Crystal record: Cu2InSn (Cmmm)

The starting structure is that of In (I4/mmm), with 1/2 of the In replaced by Cu and 1/4 of the In replaced by Sn in one ordered arrangement.

We optimised the atoms and lattice with plane-wave r2SCAN in VASP, keeping the symmetry. For comparison we relaxed it with PBEsol (GPAW) and the machine-learned potential PET-OMat-S.

Computing times, on virtual CPUs of a shared Intel Xeon server
Method | k-points | One run
r2SCAN (VASP) | 8×8×13 | not given
r2SCAN (GPAW) | 8×8×13 | 2.9 min on 8 CPUs
PBEsol (GPAW) | 8×8×13 | 2.6 min on 2 CPUs
LAK (VASP) | 8×8×13 | not given
PET-OMat-S | n/a | under 1 s on 1 CPU
One run is the wall time to compute the 4-atom cell from scratch, at fixed geometry with those k-points, plus any analysis of its bands, orbitals and charges, which differs between methods.

A machine-learned potential finds that this structure, once disturbed, distorts and gains at least 151 meV per atom. The Fermi velocity is from interpolated bands, which at times puts it 10 to 20% too low. The density of states is a broadened average over interpolated bands, and can be 20% or more from the value at the Fermi level itself.

The crystal is orthorhombic, Cmmm (No. 65), with a = 5.970 Å, b = 7.842 Å, c = 3.019 Å. Its sites are Cu 4e (1/4, 1/4, 0); In 2c (0, 1/2, 1/2); Sn 2d (0, 0, 1/2).

Property | r2SCAN | PBEsol | PET-OMat-S
Formation energy (eV/atom) | 0.222 | 0.151 | 0.170
Volume per atom (Å³) | 17.67 | 17.31 | 18.31
Density of states at E_F (states/eV per atom) | 0.32 | 0.34 | n/a
Highest phonon at Γ (cm⁻¹) | n/a | n/a | 157
Mean Fermi velocity (10⁵ m/s) | 11.1 | 10.4 | n/a

It has no band gap in r2SCAN.

At 0 K, local-orbital PBEsol in the program SIESTA finds it unstable, with imaginary vibration at the zone centre (down to 37i cm⁻¹). In r2SCAN it is unstable against its elements.